Relaxed structures: MgTi2O4

Hydrostatic pressure was applied to MgTi2O4. The atoms and the lattice relaxed at each pressure.

MgTi2O4 (Fd-3m), relaxed in SCAN (VASP):
{"group": "Fd-3m", "origin": 2, "cell": {"a": 8.445}, "sites": [["Mg", "8b", 0.125, 0.125, 0.625], ["O", "32e", 0.008, 0.008, 0.242], ["Ti", "16c", 0, 0, 0]]}

MgTi2O4 (Fd-3m), relaxed in LDA (SIESTA):
{"group": "Fd-3m", "origin": 2, "cell": {"a": 8.375}, "sites": [["Mg", "8b", 0.125, 0.125, 0.625], ["O", "32e", 0.0088, 0.0088, 0.2412], ["Ti", "16c", 0, 0, 0]]}

MgTi2O4 (Fd-3m), at 2.5 GPa, relaxed in r2SCAN (VASP):
{"group": "Fd-3m", "origin": 2, "cell": {"a": 8.426}, "sites": [["Mg", "8b", 0.125, 0.125, 0.625], ["O", "32e", 0.0078, 0.0078, 0.2422], ["Ti", "16c", 0, 0, 0]]}

MgTi2O4 (Fd-3m), at 2.5 GPa, relaxed in PBEsol (VASP):
{"group": "Fd-3m", "origin": 2, "cell": {"a": 8.394}, "sites": [["Mg", "8a", 0.125, 0.125, 0.125], ["O", "32e", 0.0081, 0.0081, 0.7419], ["Ti", "16d", 0, 0, 0.5]]}

MgTi2O4 (Fd-3m), at 2.5 GPa, relaxed in SCAN (VASP):
{"group": "Fd-3m", "origin": 2, "cell": {"a": 8.411}, "sites": [["Mg", "8b", 0.125, 0.125, 0.625], ["O", "32e", 0.0077, 0.0077, 0.2423], ["Ti", "16c", 0, 0, 0]]}

MgTi2O4 (Fd-3m), at 2.5 GPa, relaxed in LDA (SIESTA):
{"group": "Fd-3m", "origin": 2, "cell": {"a": 8.341}, "sites": [["Mg", "8b", 0.125, 0.125, 0.625], ["O", "32e", 0.0085, 0.0085, 0.2415], ["Ti", "16c", 0, 0, 0]]}

MgTi2O4 (Fd-3m), at 5 GPa, relaxed in r2SCAN (VASP):
{"group": "Fd-3m", "origin": 2, "cell": {"a": 8.391}, "sites": [["Mg", "8b", 0.125, 0.125, 0.625], ["O", "32e", 0.0076, 0.0076, 0.2424], ["Ti", "16c", 0, 0, 0]]}

MgTi2O4 (Fd-3m), at 5 GPa, relaxed in PBEsol (VASP):
{"group": "Fd-3m", "origin": 2, "cell": {"a": 8.359}, "sites": [["Mg", "8a", 0.125, 0.125, 0.125], ["O", "32e", 0.0079, 0.0079, 0.7421], ["Ti", "16d", 0, 0, 0.5]]}

MgTi2O4 (Fd-3m), at 5 GPa, relaxed in SCAN (VASP):
{"group": "Fd-3m", "origin": 2, "cell": {"a": 8.379}, "sites": [["Mg", "8b", 0.125, 0.125, 0.625], ["O", "32e", 0.0075, 0.0075, 0.2425], ["Ti", "16c", 0, 0, 0]]}

MgTi2O4 (Fd-3m), at 5 GPa, relaxed in LDA (SIESTA):
{"group": "Fd-3m", "origin": 2, "cell": {"a": 8.307}, "sites": [["Mg", "8b", 0.125, 0.125, 0.625], ["O", "32e", 0.0083, 0.0083, 0.2417], ["Ti", "16c", 0, 0, 0]]}

MgTi2O4 (Fd-3m), at 10 GPa, relaxed in r2SCAN (VASP):
{"group": "Fd-3m", "origin": 2, "cell": {"a": 8.328}, "sites": [["Mg", "8b", 0.125, 0.125, 0.625], ["O", "32e", 0.0072, 0.0072, 0.2428], ["Ti", "16c", 0, 0, 0]]}

MgTi2O4 (Fd-3m), at 10 GPa, relaxed in PBEsol (VASP):
{"group": "Fd-3m", "origin": 2, "cell": {"a": 8.295}, "sites": [["Mg", "8a", 0.125, 0.125, 0.125], ["O", "32e", 0.0075, 0.0075, 0.7425], ["Ti", "16d", 0, 0, 0.5]]}

MgTi2O4 (Fd-3m), at 10 GPa, relaxed in SCAN (VASP):
{"group": "Fd-3m", "origin": 2, "cell": {"a": 8.32}, "sites": [["Mg", "8b", 0.125, 0.125, 0.625], ["O", "32e", 0.0071, 0.0071, 0.2429], ["Ti", "16c", 0, 0, 0]]}

MgTi2O4 (Fd-3m), at 10 GPa, relaxed in LDA (SIESTA):
{"group": "Fd-3m", "origin": 2, "cell": {"a": 8.246}, "sites": [["Mg", "8b", 0.125, 0.125, 0.625], ["O", "32e", 0.0079, 0.0079, 0.2421], ["Ti", "16c", 0, 0, 0]]}
